Relaxed structures: YSc4N5

In YSc4N5, every Sc atom was replaced by Al, Ga or In. Each began in the structure of YSc4N5, and the atoms and the lattice relaxed within its symmetry.

YSc4N5 (C2/m), relaxed in r2SCAN+D3(BJ):
{"group": "C2/m", "cell": {"a": 10.709, "b": 3.227, "c": 7.922, "beta": 119.48}, "sites": [["N", "2d", 0, 0.5, 0.5], ["N", "4i", 0.1045, 0, 0.8926], ["N", "4i", 0.2048, 0.5, 0.3091], ["Sc", "4i", 0.1019, 0, 0.4056], ["Sc", "4i", 0.1964, 0.5, 0.7949], ["Y", "2b", 0, 0.5, 0]]}

YAl4N5 (C2/m), relaxed in r2SCAN:
{"group": "C2/m", "cell": {"a": 9.789, "b": 2.961, "c": 7.603, "beta": 116.53}, "sites": [["Al", "4i", 0.105, 0, 0.406], ["Al", "4i", 0.1728, 0.5, 0.7556], ["N", "2d", 0, 0.5, 0.5], ["N", "4i", 0.0944, 0, 0.8535], ["N", "4i", 0.2139, 0.5, 0.3227], ["Y", "2b", 0, 0.5, 0]]}

YAl4N5 (C2/m), relaxed in r2SCAN+D3(BJ):
{"group": "C2/m", "cell": {"a": 9.781, "b": 2.957, "c": 7.532, "beta": 117.3}, "sites": [["Al", "4i", 0.1042, 0, 0.4067], ["Al", "4i", 0.1768, 0.5, 0.7617], ["N", "2d", 0, 0.5, 0.5], ["N", "4i", 0.0981, 0, 0.8588], ["N", "4i", 0.2131, 0.5, 0.322], ["Y", "2b", 0, 0.5, 0]]}

YGa4N5 (C2/m), unstable to distortion according to a learned potential, relaxed in PBEsol:
{"group": "C2/m", "cell": {"a": 10.197, "b": 3.107, "c": 7.594, "beta": 119.39}, "sites": [["Ga", "4i", 0.1032, 0, 0.4098], ["Ga", "4i", 0.1878, 0.5, 0.785], ["N", "2d", 0, 0.5, 0.5], ["N", "4i", 0.1043, 0, 0.8788], ["N", "4i", 0.2119, 0.5, 0.3163], ["Y", "2b", 0, 0.5, 0]]}

YGa4N5 (C2/m), unstable to distortion according to a learned potential, relaxed in r2SCAN+D3(BJ):
{"group": "C2/m", "cell": {"a": 10.172, "b": 3.093, "c": 7.599, "beta": 119.22}, "sites": [["Ga", "4i", 0.1035, 0, 0.4098], ["Ga", "4i", 0.1861, 0.5, 0.7824], ["N", "2d", 0, 0.5, 0.5], ["N", "4i", 0.1035, 0, 0.8763], ["N", "4i", 0.2122, 0.5, 0.3169], ["Y", "2b", 0, 0.5, 0]]}

YIn4N5 (C2/m), relaxed in PBEsol:
{"group": "C2/m", "cell": {"a": 10.955, "b": 3.343, "c": 8.092, "beta": 119.35}, "sites": [["In", "4i", 0.1024, 0, 0.4051], ["In", "4i", 0.1963, 0.5, 0.7979], ["N", "2d", 0, 0.5, 0.5], ["N", "4i", 0.1008, 0, 0.8962], ["N", "4i", 0.2044, 0.5, 0.3049], ["Y", "2b", 0, 0.5, 0]]}

YIn4N5 (C2/m), relaxed in r2SCAN+D3(BJ):
{"group": "C2/m", "cell": {"a": 10.956, "b": 3.337, "c": 8.094, "beta": 119.39}, "sites": [["In", "4i", 0.1021, 0, 0.405], ["In", "4i", 0.1965, 0.5, 0.7975], ["N", "2d", 0, 0.5, 0.5], ["N", "4i", 0.1013, 0, 0.8956], ["N", "4i", 0.2045, 0.5, 0.3054], ["Y", "2b", 0, 0.5, 0]]}

YIn4N5 (C2/m), held on the lattice of YSc4N5, relaxed in r2SCAN:
{"group": "C2/m", "cell": {"a": 10.751, "b": 3.24, "c": 7.953, "beta": 119.48}, "sites": [["In", "4i", 0.1012, 0, 0.4035], ["In", "4i", 0.1978, 0.5, 0.7978], ["N", "2d", 0, 0.5, 0.5], ["N", "4i", 0.102, 0, 0.8957], ["N", "4i", 0.2039, 0.5, 0.3055], ["Y", "2b", 0, 0.5, 0]]}

YIn4N5 (C2/m), held on the lattice of YSc4N5, relaxed in PBEsol:
{"group": "C2/m", "cell": {"a": 10.671, "b": 3.217, "c": 7.893, "beta": 119.48}, "sites": [["In", "4i", 0.1011, 0, 0.4031], ["In", "4i", 0.198, 0.5, 0.7982], ["N", "2d", 0, 0.5, 0.5], ["N", "4i", 0.1018, 0, 0.8962], ["N", "4i", 0.2038, 0.5, 0.3052], ["Y", "2b", 0, 0.5, 0]]}

YIn4N5 (C2/m), held on the lattice of YSc4N5, relaxed in r2SCAN+D3(BJ):
{"group": "C2/m", "cell": {"a": 10.709, "b": 3.227, "c": 7.922, "beta": 119.48}, "sites": [["In", "4i", 0.101, 0, 0.4033], ["In", "4i", 0.198, 0.5, 0.7978], ["N", "2d", 0, 0.5, 0.5], ["N", "4i", 0.1021, 0, 0.8957], ["N", "4i", 0.2039, 0.5, 0.3056], ["Y", "2b", 0, 0.5, 0]]}
